Rh2CuAl3 (P3m1)

This crystal was derived from Ag2CuAl3 (P3m1; itself made from Ag by substitution) by replacing Ag by Rh.

We optimised the atoms and lattice with plane-wave r2SCAN in our DFT code, keeping the symmetry. For comparison we relaxed it with the hybrid HSE06 (our DFT code).

Computing times, on virtual CPUs of a shared AMD EPYC server
Method | k-points | One run
r2SCAN (our DFT code) | 14×14×3 | 34 s on 1 CPU
r2SCAN+D3(BJ)-ATM+SOC (our DFT code) | 14×14×3 | 86 s on 1 CPU
rMS-RPBEl (VASP) | 14×14×3 | not given
HSE06 (our DFT code) | 11×11×3 | 41 s on 4 CPUs
PBEsol+DMFT (w2dynamics) | 20×20×4 | not given
One run is the wall time to compute the 6-atom cell from scratch, at fixed geometry with those k-points, plus any analysis of its bands, orbitals and charges, which differs between methods. DMFT's k-points and times are for primitive cells, which can have fewer atoms, and one run covers its bands and all the iterations of its loop.

The plasma energy is the unscreened one, from the bands' slopes on the Fermi surface, which was sampled on a fine grid of its own, and not on the k-mesh. It is not the plasmon's energy, which is shifted by transitions between bands. Among metals that have been measured, Drude fits to optical data mostly come within 10% of such values for simple and noble metals. They are up to about 40% lower for transition metals and their compounds, and lower still for strongly correlated ones. The mean over directions is a root mean square, and can be far from the value in any one direction: here the values in the basal plane and along c differ by a factor of up to 2.0. The resistivity is only the part that phonons cause in a perfect, ordered crystal, by the Boltzmann equation with harmonic phonons and no thermal expansion. In tests, half of 74 compounds measured 1.1 to 2 times r2SCAN's value, or 1.2 to 2.1 times PBEsol's, in part from their defects. A quarter measured more, carbides often several times as much, and a few about a third less than was computed. The mean over directions is the inverse of the mean conductivity, and is near a polycrystal's value. HSE06 tends to make a metal's bands too wide and its moments too large, so a GGA is often nearer to measurement.

Trigonal, P3m1 (No. 156), with a = 2.793 Å, c = 12.450 Å
Al 1a (0, 0, 0.9899), 1b (1/3, 2/3, 0.1757), 1b (1/3, 2/3, 0.6660)
Cu 1c (2/3, 1/3, 0.8299)
Rh 1c (2/3, 1/3, 0.3271), 1a (0, 0, 0.5114)

At 0 K, r2SCAN finds no imaginary vibration in a supercell of 300 atoms.

Method | Formation energy (eV/atom) | Volume per atom (Å³) | Resistivity from phonons at 300 K (mean over directions), in μΩ cm | Drude plasma energy (mean over directions), in eV
r2SCAN | −0.315 | 14.01 | 21.0 | 4.58
HSE06 | −0.368 | 14.09 | n/a | n/a

It has no band gap in r2SCAN, and the states at the Fermi level are mainly Rh d. It has none in HSE06 either. Dynamical mean-field theory (PBEsol+DMFT in w2dynamics; U = 4.5 eV and J = 0.67 eV on Rh d) describes the paramagnet at 600 K. Such results depend on U and J. The paramagnet is a Fermi liquid. It has a mass enhancement of 1.1 and no large unscreened d moment.